Orthorhombic RhCu5Ir3 from first principles

This crystal was built from RhCo8 (I4/mmm) by replacing 37.5% of the Co by Ir in an ordered pattern, then replacing Co by Cu.

How was it computed?
PBEsol: plane-wave DFT (VASP), gave the structure
MACE-MPA-0: machine-learned potential, relaxed for itself

Computing times, on virtual CPUs of a shared Intel Xeon server
Method | k-points | One run
PBEsol (VASP) | 10×10×10 | 1.8 min on 16 CPUs
r2SCAN (VASP) | 10×10×10 | 10 min on 16 CPUs
MACE-MPA-0 | n/a | under 1 s on 1 CPU
One run is the wall time to compute the 9-atom cell from scratch, at fixed geometry with those k-points, plus any analysis of its bands, orbitals and charges, which differs between methods.

The density of states is a broadened average over interpolated bands, and can be 20% or more from the value at the Fermi level itself.

Where are the atoms?
data_RhCu5Ir3
_symmetry_space_group_name_H-M 'Imm2'
_symmetry_Int_Tables_number 44
_cell_length_a 3.73
_cell_length_b 7.785
_cell_length_c 7.895
_cell_angle_alpha 90
_cell_angle_beta 90
_cell_angle_gamma 90
loop_
_atom_site_label
_atom_site_fract_x
_atom_site_fract_y
_atom_site_fract_z
Cu1 0 0.3295 0.6675
Ir1 0 0.3279 0.339
Cu2 0 0 0.6639
Ir2 0 0 0.3216
Cu3 0 0.3386 0.0034
Rh1 0 0 0.9946

What does the calculation predict?
Method | Volume per atom (Å³) | Bulk modulus (GPa) | Density of states at E_F (states/eV per atom)
PBEsol | 12.74 | n/a | 1.10
MACE-MPA-0 | 13.14 | 196 | n/a

It has no band gap in PBEsol.

What is known of its stability?
At 0 K, MACE-MPA-0 finds no imaginary vibration in a supercell of 72 atoms.